Relaxed structures: Cu2HgSnTe4

In Cu2HgSnTe4, one Sn atom in 4 was replaced by Ni or Mo. All runs used one cell of 32 atoms, in which the atoms and the lattice relaxed.

Ni substituting for Sn in Cu2HgSnTe4 (I-42m), 1 in 4, spin-polarized, relaxed in r2SCAN (doubtful: the k-mesh, or the interpolation on it, may be too coarse):
{"group": "I-4m2", "cell": {"a": 8.758, "c": 24.499}, "sites": [["Cu", "16j", 0.2433, 0.247, 0.1219], ["Hg", "4e", 0, 0, 0.2538], ["Hg", "4f", 0, 0.5, 0.0089], ["Ni", "2a", 0, 0, 0], ["Sn", "2b", 0, 0, 0.5], ["Sn", "2c", 0, 0.5, 0.25], ["Sn", "2d", 0, 0.5, 0.75], ["Te", "8i", 0, 0.2219, 0.0643], ["Te", "8i", 0, 0.2493, 0.8209], ["Te", "8i", 0, 0.2526, 0.5696], ["Te", "8i", 0, 0.2562, 0.3246]]}

Ni substituting for Sn in Cu2HgSnTe4 (I-42m), 1 in 4, spin-polarized, relaxed in PBEsol (doubtful):
{"group": "I-4m2", "cell": {"a": 8.664, "c": 24.326}, "sites": [["Cu", "16j", 0.2426, 0.247, 0.1215], ["Hg", "4e", 0, 0, 0.2541], ["Hg", "4f", 0, 0.5, 0.0088], ["Ni", "2a", 0, 0, 0], ["Sn", "2b", 0, 0, 0.5], ["Sn", "2c", 0, 0.5, 0.25], ["Sn", "2d", 0, 0.5, 0.75], ["Te", "8i", 0, 0.221, 0.0629], ["Te", "8i", 0, 0.2458, 0.8219], ["Te", "8i", 0, 0.254, 0.326], ["Te", "8i", 0, 0.255, 0.5702]]}

Ni substituting for Sn in Cu2HgSnTe4 (I-42m), 1 in 4, spin-polarized, relaxed in r2SCAN+rVV10 (doubtful: the k-mesh, or the interpolation on it, may be too coarse):
{"group": "I-4m2", "cell": {"a": 8.705, "c": 24.353}, "sites": [["Cu", "16j", 0.2434, 0.2468, 0.1219], ["Hg", "4e", 0, 0, 0.2541], ["Hg", "4f", 0, 0.5, 0.0091], ["Ni", "2a", 0, 0, 0], ["Sn", "2b", 0, 0, 0.5], ["Sn", "2c", 0, 0.5, 0.25], ["Sn", "2d", 0, 0.5, 0.75], ["Te", "8i", 0, 0.2217, 0.0642], ["Te", "8i", 0, 0.2486, 0.8209], ["Te", "8i", 0, 0.2535, 0.5696], ["Te", "8i", 0, 0.2561, 0.3249]]}

Mo substituting for Sn in Cu2HgSnTe4 (I-42m), 1 in 4, relaxed in r2SCAN (doubtful: the k-mesh, or the interpolation on it, may be too coarse):
{"group": "I-4m2", "cell": {"a": 8.848, "c": 24.451}, "sites": [["Cu", "16j", 0.2477, 0.2504, 0.8759], ["Hg", "4e", 0, 0, 0.2537], ["Hg", "4f", 0, 0.5, 0.0061], ["Mo", "2a", 0, 0, 0], ["Sn", "2b", 0, 0, 0.5], ["Sn", "2c", 0, 0.5, 0.25], ["Sn", "2d", 0, 0.5, 0.75], ["Te", "8i", 0, 0.227, 0.0672], ["Te", "8i", 0, 0.2489, 0.8203], ["Te", "8i", 0, 0.2501, 0.5699], ["Te", "8i", 0, 0.256, 0.3243]]}

Mo substituting for Sn in Cu2HgSnTe4 (I-42m), 1 in 4, relaxed in PBEsol (doubtful: the k-mesh, or the interpolation on it, may be too coarse):
{"group": "I-4m2", "cell": {"a": 8.783, "c": 24.165}, "sites": [["Cu", "16j", 0.2474, 0.2502, 0.8759], ["Hg", "4e", 0, 0, 0.2536], ["Hg", "4f", 0, 0.5, 0.0053], ["Mo", "2a", 0, 0, 0], ["Sn", "2b", 0, 0, 0.5], ["Sn", "2c", 0, 0.5, 0.25], ["Sn", "2d", 0, 0.5, 0.75], ["Te", "8i", 0, 0.2274, 0.0673], ["Te", "8i", 0, 0.2461, 0.8209], ["Te", "8i", 0, 0.2522, 0.5707], ["Te", "8i", 0, 0.2543, 0.3253]]}

Mo substituting for Sn in Cu2HgSnTe4 (I-42m), 1 in 4, relaxed in r2SCAN+rVV10 (doubtful: the k-mesh, or the interpolation on it, may be too coarse):
{"group": "I-4m2", "cell": {"a": 8.796, "c": 24.287}, "sites": [["Cu", "16j", 0.2475, 0.2503, 0.876], ["Hg", "4e", 0, 0, 0.2539], ["Hg", "4f", 0, 0.5, 0.0064], ["Mo", "2a", 0, 0, 0], ["Sn", "2b", 0, 0, 0.5], ["Sn", "2c", 0, 0.5, 0.25], ["Sn", "2d", 0, 0.5, 0.75], ["Te", "8i", 0, 0.2274, 0.0675], ["Te", "8i", 0, 0.2484, 0.8203], ["Te", "8i", 0, 0.2511, 0.5699], ["Te", "8i", 0, 0.2557, 0.3245]]}
